Cubic Re3SnC from first principles

Re3SnC was modelled from Mn3SnC (Pm-3m) by replacing Mn by Re.

The geometry is from PBEsol (GPAW, 550 eV cutoff) under symmetry constraints. Values from the machine-learned potential PET-OMat-S, r2SCAN (VASP) and optB86b-vdW (VASP) follow a separate relaxation.

Computing times, on virtual CPUs of a shared server
Method | k-points | One run
PBEsol (GPAW) | 9×9×9 | 63 s on 2 CPUs
optB86b-vdW (VASP) | 9×9×9 | not given
r2SCAN (VASP) | 9×9×9 | not given
PET-OMat-S | n/a | under 1 s on 1 CPU
One run is the wall time to compute the 5-atom cell from scratch, at fixed geometry with those k-points, plus any analysis of its bands, orbitals and charges, which differs between methods.

A machine-learned potential finds that this structure, once disturbed, distorts and gains at least 63 meV per atom. The density of states is a broadened average over interpolated bands, and can be 20% or more from the value at the Fermi level itself. The formation energy's elemental references include diamond-cubic C.

Cubic, Pm-3m (No. 221), with a = 4.116 Å
C 1b (1/2, 1/2, 1/2)
Re 3c (0, 1/2, 1/2)
Sn 1a (0, 0, 0)

Property | PBEsol | PET-OMat-S | r2SCAN | optB86b-vdW
Formation energy (eV/atom) | 0.453 | 0.482 | 0.527 | 0.491
Volume per atom (Å³) | 13.94 | 14.39 | 14.18 | 14.29
Bulk modulus (GPa) | n/a | 276 | n/a | n/a
Density of states at E_F (states/eV per atom) | 1.01 | n/a | 0.99 | 1.06
Highest phonon at Γ (cm⁻¹) | 620 | 575 | n/a | 612

It has no band gap in PBEsol, and the states at the Fermi level are mainly Re d.

At 0 K, PBEsol finds it unstable, with imaginary vibration at the zone centre (down to 124i cm⁻¹). In PBEsol it is unstable against its elements.